Monoclinic La8Fe4O17 from first principles

The starting structure is that of La8Ni4O17 (C2), with Ni replaced by Fe.

Method
VASP relaxed the atoms and the lattice in PBE+U, with PBE PAW potentials (O, Fe_pv, La), a 520 eV cutoff, Gaussian smearing of 0.05 eV, U = 5.3 eV on Fe d and 3×3×4 k-points along the computed cell's own vectors. r2SCAN was run once at that geometry, with no U, from the same starting spins. The spins are collinear and spin–orbit coupling is left out, so no moment has an orbital part. An atom's moment is the part within a sphere round it, so the atoms' moments needn't add up to the cell's. In a test, such moments on V to Ni lay typically 0.2 to 0.4 μB from measured ordered moments. In a test, a search of spin orders like the one below ended with antiparallel spins for three in four known antiferromagnets, and with parallel ones for seven in eight ferromagnets.

Computing times, on virtual CPUs of a shared server
Method | k-points | Work | Runs | Total CPU time
PBE+U (VASP) | 3×3×4 | 1 cell of 29 atoms, relaxed | 8 | 48 h
r2SCAN (VASP) | 3×3×4 | 1 cell of 29 atoms, fixed geometry | 1 | 2.5 h
A total includes any relaxation, mostly from another method's geometry, and further runs for band edges, spin states, other properties or references, whose cells and meshes can differ.

A machine-learned potential finds that the relaxed structure, once disturbed, distorts and gains about 6 meV per atom or more. The PBE+U formation energy is against the pure elements, each relaxed by the same method but with no U on Fe. It includes the fitted corrections of Wang et al. (2021) that the Materials Project uses: −0.687 eV for each O and −2.256 eV for each Fe. In a test on known compounds, such values lay typically 0.05 eV per atom from measured enthalpies, and over 0.18 in one case of ten. It doesn't show whether the crystal is stable against other compounds.

Results
Property | Method and value
Net spin moment of the 29-atom cell | PBE+U gives 2.00 μB, r2SCAN gives 1.55 μB
Formation energy | PBE+U gives −3.132 eV/atom
Volume | PBE+U gives 14.04 Å³ per atom

In PBE+U the state given has antiparallel spins that don't cancel, and a gap at the computed k-points. Its spins started with sizes of 5 μB on Fe. The crystal was first relaxed from a start with parallel spins, and two other patterns of signs were then tried at that geometry. The lower lay 89 meV per atom of Fe below the first state, so it was relaxed in its turn and is the one given. The first had parallel spins, with a net moment of 18.00 μB for this cell. An order that wasn't tried may lie lower. The relaxation kept the symmetry of the atoms and their starting spins. Any distortions of under 0.02 Å were then averaged out.

Structure
The crystal is monoclinic, C2 (No. 5), with a = 11.380 Å, b = 11.326 Å, c = 6.898 Å, β = 113.7°. These and the sites are of the conventional cell, and the computed one has 29 atoms.

Element | Site | Position | Spin moment in PBE+U (μB) | Spin moment in r2SCAN (μB)
O | 4c | 0.3818, 0.3665, 0.0301 | 0.06 | 0.06
O | 4c | 0.3112, 0.2152, 0.3270 | 0.06 | 0.07
O | 4c | 0.0707, 0.5063, 0.3503 | −0.02 | −0.04
O | 4c | 0.1888, 0.2703, 0.6493 | 0.08 | 0.10
O | 4c | 0.1282, 0.6232, 0.0110 | 0.08 | 0.06
O | 4c | 0.3896, 0.6195, 0.0773 | 0.06 | 0.05
O | 2b | 0, 0.8766, 1/2 | 0.00 | 0.00
O | 4c | 0.1308, 0.3618, 0.0181 | 0.06 | 0.05
O | 4c | 0.1393, 0.0272, 0.3534 | −0.01 | −0.03
Fe | 2a | 0, 0.9978, 0 | −3.66 | −3.51
Fe | 2a | 0, 0.4929, 0 | −3.65 | −3.60
Fe | 4c | 0.2543, 0.7428, 0.0270 | 4.22 | 3.96
La | 4c | 0.0646, 0.7451, 0.2878 | 0.01 | 0.01
La | 4c | 0.0912, 0.2322, 0.2848 | 0.01 | 0.02
La | 4c | 0.1709, 0.4980, 0.7139 | 0.00 | 0.00
La | 4c | 0.3154, 0.4813, 0.2879 | 0.00 | 0.00